Relaxed structures: Ti6PtNiSi8

One point defect at a time was put into Ti6PtNiSi8: Pt-on-Si antisite (site 4 of 8); Ni-on-Si antisite (site 7 of 8); Ti vacancy (site 6 of 6). The perfect cell has 32 atoms. Its lattice was held, and the atoms relaxed.

Ti6PtNiSi8 (Pm), relaxed in r2SCAN:
{"group": "Pm", "cell": {"a": 4.919, "b": 3.705, "c": 12.715, "beta": 95.7}, "sites": [["Ni", "1a", 0.0291, 0, 0.9516], ["Pt", "1a", 0.128, 0, 0.4198], ["Si", "1a", 0.5722, 0, 0.9667], ["Si", "1a", 0.6627, 0, 0.475], ["Si", "1a", 0.8254, 0, 0.2244], ["Si", "1a", 0.9355, 0, 0.7369], ["Si", "1b", 0.1334, 0.5, 0.2702], ["Si", "1b", 0.2273, 0.5, 0.7833], ["Si", "1b", 0.276, 0.5, 0.9936], ["Si", "1b", 0.3744, 0.5, 0.5185], ["Ti", "1a", 0.3321, 0, 0.1438], ["Ti", "1a", 0.4307, 0, 0.6593], ["Ti", "1b", 0.6371, 0.5, 0.3374], ["Ti", "1b", 0.7222, 0.5, 0.8405], ["Ti", "1b", 0.814, 0.5, 0.0872], ["Ti", "1b", 0.9, 0.5, 0.5918]]}

Ti6PtNiSi8 (Pm), relaxed in r2SCAN+rVV10:
{"group": "Pm", "cell": {"a": 4.911, "b": 3.703, "c": 12.661, "beta": 95.86}, "sites": [["Ni", "1a", 0.0277, 0, 0.9515], ["Pt", "1a", 0.1279, 0, 0.4194], ["Si", "1a", 0.5697, 0, 0.9659], ["Si", "1a", 0.6632, 0, 0.4752], ["Si", "1a", 0.8251, 0, 0.2244], ["Si", "1a", 0.937, 0, 0.737], ["Si", "1b", 0.1335, 0.5, 0.2702], ["Si", "1b", 0.2294, 0.5, 0.7835], ["Si", "1b", 0.274, 0.5, 0.9939], ["Si", "1b", 0.375, 0.5, 0.5186], ["Ti", "1a", 0.3311, 0, 0.1441], ["Ti", "1a", 0.4315, 0, 0.6596], ["Ti", "1b", 0.6374, 0.5, 0.3374], ["Ti", "1b", 0.7244, 0.5, 0.8405], ["Ti", "1b", 0.8121, 0.5, 0.087], ["Ti", "1b", 0.9011, 0.5, 0.5918]]}

A neutral Pt-on-Si antisite (site 4 of 8) in Ti6PtNiSi8 (Pm), 32-atom cell, relaxed in r2SCAN:
32
Lattice="-4.9125 3.7048 -0.2451 4.9125 3.7048 0.2451 4.2818 0 -12.4541" pbc="T T T"
Ti 5.206 5.557 -11.353
Ti 5.199 1.852 -11.261
Ti 2.777 3.672 -10.692
Ti 7.689 3.737 -10.447
Si 0.393 3.697 -9.813
Si 5.305 3.713 -9.568
Si 3.813 5.557 -9.052
Si 3.822 1.852 -9.007
Ti 1.38 1.852 -8.33
Ti 1.378 5.557 -8.316
Pt -1.005 3.702 -7.408
Pt 3.908 3.707 -7.163
Si 1.323 3.704 -6.58
Si 6.235 3.705 -6.334
Si 2.765 1.852 -5.941
Si 2.767 5.557 -5.925
Ti 0.231 1.852 -5.154
Ti 0.234 5.557 -5.17
Ti -2.352 3.717 -4.401
Ti 2.56 3.693 -4.156
Si 0.122 3.71 -3.347
Si 5.034 3.7 -3.102
Si -1.282 1.852 -2.748
Si -1.264 5.557 -2.723
Ti 1.229 1.852 -2.014
Ti 1.219 5.557 -1.951
Ni -0.061 3.575 -0.695
Si -2.803 3.677 -0.568
Ni 4.852 3.835 -0.45
Si 2.11 3.733 -0.323
Pt -1.468 5.557 -0.263
Si -1.37 1.852 -0.101

A neutral Pt-on-Si antisite (site 4 of 8) in Ti6PtNiSi8 (Pm), 32-atom cell, relaxed in PBEsol:
32
Lattice="-4.9109 3.728 -0.2783 4.9109 3.728 0.2783 4.1802 0 -12.1318" pbc="T T T"
Si 2.883 1.864 -12.174
Ti 5.143 5.592 -11.066
Ti 5.161 1.864 -10.963
Ti 2.707 3.716 -10.396
Ti 7.618 3.74 -10.118
Si 0.318 3.716 -9.59
Si 5.229 3.74 -9.312
Si 3.736 1.864 -8.774
Si 3.732 5.592 -8.807
Ti 1.292 1.864 -8.123
Ti 1.288 5.592 -8.114
Pt -1.06 3.727 -7.253
Pt 3.85 3.728 -6.974
Si 1.256 3.728 -6.404
Si 6.167 3.728 -6.126
Si 2.702 1.864 -5.779
Si 2.706 5.592 -5.776
Ti 0.167 1.864 -5.029
Ti 0.17 5.592 -5.044
Ti -2.39 3.73 -4.307
Ti 2.52 3.726 -4.029
Si 0.079 3.724 -3.261
Si 4.99 3.732 -2.983
Si -1.347 1.864 -2.683
Si -1.329 5.592 -2.716
Ti 1.172 1.864 -1.941
Ti 1.149 5.592 -1.911
Ni -0.041 3.616 -0.668
Si -2.748 3.679 -0.634
Si 2.163 3.777 -0.355
Ni 4.87 3.84 -0.39
Pt -1.452 5.592 -0.276

A neutral Pt-on-Si antisite (site 4 of 8) in Ti6PtNiSi8 (Pm), 32-atom cell, relaxed in r2SCAN+rVV10:
32
Lattice="-4.905 3.7027 -0.2511 4.905 3.7027 0.2511 4.257 0 -12.3934" pbc="T T T"
Ti 5.186 5.554 -11.299
Ti 5.185 1.851 -11.205
Ti 2.761 3.674 -10.637
Ti 7.666 3.732 -10.386
Si 0.378 3.694 -9.77
Si 5.284 3.711 -9.519
Si 3.801 1.851 -8.964
Si 3.792 5.554 -9.006
Ti 1.363 1.851 -8.291
Ti 1.361 5.554 -8.278
Pt -1.013 3.7 -7.38
Pt 3.893 3.705 -7.129
Si 1.31 3.703 -6.547
Si 6.215 3.703 -6.296
Si 2.749 1.851 -5.911
Si 2.752 5.554 -5.896
Ti 0.218 1.851 -5.13
Ti 0.22 5.554 -5.146
Ti -2.356 3.713 -4.383
Ti 2.549 3.692 -4.132
Si 0.112 3.707 -3.33
Si 5.017 3.699 -3.079
Si -1.293 1.851 -2.734
Si -1.275 5.554 -2.721
Ti 1.217 1.851 -2
Ti 1.204 5.554 -1.943
Ni -0.056 3.576 -0.689
Si -2.789 3.671 -0.579
Ni 4.849 3.829 -0.438
Si 2.117 3.734 -0.328
Pt -1.462 5.554 -0.265
Si -1.356 1.851 -0.094

A neutral Ni-on-Si antisite (site 7 of 8) in Ti6PtNiSi8 (Pm), 32-atom cell, relaxed in r2SCAN:
32
Lattice="-4.9125 3.7048 -0.2451 4.9125 3.7048 0.2451 4.2818 0 -12.4541" pbc="T T T"
Ti 5.35 1.975 -11.389
Ti 5.35 5.435 -11.389
Ti 2.832 3.705 -10.724
Ti 7.706 3.705 -10.415
Si 0.425 3.705 -9.937
Si 5.338 3.705 -9.561
Si 3.868 1.854 -9.06
Si 3.868 5.555 -9.06
Ti 1.4 1.878 -8.334
Ti 1.4 5.531 -8.334
Pt -1.054 3.705 -7.435
Pt 3.88 3.705 -7.094
Si 1.273 3.705 -6.573
Si 6.211 3.705 -6.327
Si 2.723 1.851 -5.891
Si 2.723 5.558 -5.891
Ti 0.182 1.865 -5.137
Ti 0.182 5.545 -5.137
Ti -2.434 3.705 -4.324
Ti 2.447 3.705 -4.055
Si 0.016 3.705 -3.291
Si 4.958 3.705 -3.124
Si -1.37 1.817 -2.692
Si -1.37 5.592 -2.692
Ti 1.106 1.811 -1.949
Ti 1.106 5.598 -1.949
Ni 2.429 3.705 -0.821
Ni -0.19 3.705 -0.73
Si -2.687 3.705 -0.588
Ni 4.913 3.705 -0.243
Si -1.319 1.779 -0.105
Si -1.319 5.631 -0.105

A neutral Ni-on-Si antisite (site 7 of 8) in Ti6PtNiSi8 (Pm), 32-atom cell, relaxed in PBEsol:
32
Lattice="-4.9109 3.728 -0.2783 4.9109 3.728 0.2783 4.1802 0 -12.1318" pbc="T T T"
Ti 5.281 2.007 -11.081
Ti 5.281 5.448 -11.081
Ti 2.759 3.728 -10.421
Ti 7.625 3.728 -10.085
Si 0.344 3.728 -9.735
Si 5.26 3.728 -9.269
Si 3.782 1.862 -8.82
Si 3.782 5.594 -8.82
Ti 1.314 1.907 -8.128
Ti 1.314 5.549 -8.128
Pt -1.109 3.728 -7.286
Pt 3.823 3.728 -6.939
Si 1.195 3.728 -6.386
Si 6.144 3.728 -6.128
Si 2.662 1.865 -5.745
Si 2.662 5.591 -5.745
Ti 0.116 1.851 -5.003
Ti 0.116 5.605 -5.003
Ti -2.461 3.728 -4.245
Ti 2.428 3.728 -3.95
Si -0.005 3.728 -3.224
Si 4.931 3.728 -2.969
Si -1.422 1.842 -2.659
Si -1.422 5.614 -2.659
Ti 1.065 1.843 -1.892
Ti 1.065 5.613 -1.892
Ni 2.47 3.728 -0.823
Ni -0.169 3.728 -0.704
Si -2.671 3.728 -0.62
Ni 4.927 3.728 -0.226
Si -1.282 1.789 -0.089
Si -1.282 5.666 -0.089

A neutral Ni-on-Si antisite (site 7 of 8) in Ti6PtNiSi8 (Pm), 32-atom cell, relaxed in r2SCAN+rVV10:
32
Lattice="-4.905 3.7027 -0.2511 4.905 3.7027 0.2511 4.257 0 -12.3934" pbc="T T T"
Ti 5.327 1.978 -11.331
Ti 5.327 5.428 -11.331
Ti 2.812 3.703 -10.667
Ti 7.678 3.703 -10.355
Si 0.408 3.703 -9.895
Si 5.314 3.703 -9.505
Si 3.845 1.852 -9.016
Si 3.845 5.553 -9.016
Ti 1.383 1.88 -8.294
Ti 1.383 5.526 -8.294
Pt -1.06 3.703 -7.408
Pt 3.867 3.703 -7.07
Si 1.261 3.703 -6.538
Si 6.193 3.703 -6.29
Si 2.71 1.851 -5.863
Si 2.71 5.554 -5.863
Ti 0.172 1.858 -5.113
Ti 0.172 5.547 -5.113
Ti -2.434 3.703 -4.309
Ti 2.442 3.703 -4.034
Si 0.013 3.703 -3.279
Si 4.946 3.703 -3.094
Si -1.375 1.819 -2.683
Si -1.375 5.586 -2.683
Ti 1.1 1.814 -1.938
Ti 1.1 5.591 -1.938
Ni 2.427 3.703 -0.816
Ni -0.187 3.703 -0.726
Si -2.681 3.703 -0.594
Ni 4.905 3.703 -0.243
Si -1.314 1.778 -0.104
Si -1.314 5.627 -0.104

A neutral Ti vacancy (site 6 of 6) in Ti6PtNiSi8 (Pm), 32-atom cell, relaxed in r2SCAN:
31
Lattice="-4.9125 3.7048 -0.2451 4.9125 3.7048 0.2451 4.2818 0 -12.4541" pbc="T T T"
Ti 5.255 1.852 -11.301
Ti 5.223 5.557 -11.322
Ti 2.723 3.733 -10.694
Ti 7.635 3.677 -10.448
Si 0.348 3.691 -9.796
Si 5.261 3.718 -9.551
Si 3.788 1.852 -9.056
Si 3.78 5.557 -9.065
Ti 1.354 1.852 -8.286
Ti 1.36 5.557 -8.346
Pt -0.982 3.682 -7.435
Pt 3.931 3.727 -7.19
Si 1.249 3.763 -6.474
Si 6.161 3.646 -6.229
Si 2.847 1.852 -5.999
Si 2.674 5.557 -5.972
Ti 0.234 1.852 -5.13
Ti -2.293 3.72 -4.44
Ti 2.62 3.69 -4.195
Si 0.193 3.738 -3.388
Si 5.106 3.671 -3.143
Si -1.198 5.557 -2.866
Si -1.173 1.852 -2.772
Ti 1.304 1.852 -1.927
Ti 1.307 5.557 -1.94
Ni -0.19 3.671 -0.654
Si -2.837 3.707 -0.559
Ni 4.722 3.739 -0.409
Si 2.076 3.703 -0.314
Si -1.353 5.557 -0.218
Si -1.385 1.852 -0.081

A neutral Ti vacancy (site 6 of 6) in Ti6PtNiSi8 (Pm), 32-atom cell, relaxed in PBEsol:
31
Lattice="-4.9109 3.728 -0.2783 4.9109 3.728 0.2783 4.1802 0 -12.1318" pbc="T T T"
Si 2.858 1.864 -12.189
Ti 5.21 1.864 -11.014
Ti 5.183 5.592 -11.037
Ti 2.665 3.756 -10.401
Ti 7.576 3.7 -10.123
Si 0.283 3.714 -9.576
Si 5.194 3.742 -9.298
Si 3.712 1.864 -8.805
Si 3.707 5.592 -8.818
Ti 1.269 1.864 -8.077
Ti 1.278 5.592 -8.144
Pt -1.064 3.704 -7.275
Pt 3.847 3.752 -6.997
Si 1.153 3.802 -6.284
Si 6.064 3.654 -6.006
Si 2.784 1.864 -5.817
Si 2.599 5.592 -5.795
Ti 0.159 1.864 -5.024
Ti -2.338 3.74 -4.327
Ti 2.573 3.716 -4.049
Si 0.142 3.768 -3.326
Si 5.053 3.688 -3.047
Si -1.252 5.592 -2.809
Si -1.23 1.864 -2.716
Ti 1.237 1.864 -1.888
Ti 1.245 5.592 -1.904
Ni -0.164 3.698 -0.659
Si -2.781 3.729 -0.622
Ni 4.747 3.758 -0.381
Si 2.13 3.727 -0.344
Si -1.301 5.592 -0.186

A neutral Ti vacancy (site 6 of 6) in Ti6PtNiSi8 (Pm), 32-atom cell, relaxed in r2SCAN+rVV10:
31
Lattice="-4.905 3.7027 -0.2511 4.905 3.7027 0.2511 4.257 0 -12.3934" pbc="T T T"
Ti 5.206 5.554 -11.267
Ti 5.237 1.851 -11.246
Ti 2.708 3.731 -10.641
Ti 7.613 3.675 -10.389
Si 0.335 3.689 -9.753
Si 5.24 3.716 -9.502
Si 3.767 1.851 -9.01
Si 3.759 5.554 -9.019
Ti 1.344 5.554 -8.307
Ti 1.338 1.851 -8.246
Pt -0.995 3.68 -7.405
Pt 3.91 3.726 -7.154
Si 1.231 3.763 -6.439
Si 6.136 3.642 -6.188
Si 2.835 1.851 -5.963
Si 2.655 5.554 -5.938
Ti 0.22 1.851 -5.109
Ti -2.297 3.717 -4.42
Ti 2.608 3.689 -4.169
Si 0.184 3.739 -3.376
Si 5.089 3.667 -3.125
Si -1.206 5.554 -2.855
Si -1.181 1.851 -2.76
Ti 1.29 1.851 -1.919
Ti 1.295 5.554 -1.931
Ni -0.183 3.67 -0.653
Si -2.822 3.705 -0.569
Ni 4.722 3.736 -0.402
Si 2.083 3.7 -0.318
Si -1.342 5.554 -0.216
Si -1.374 1.851 -0.084
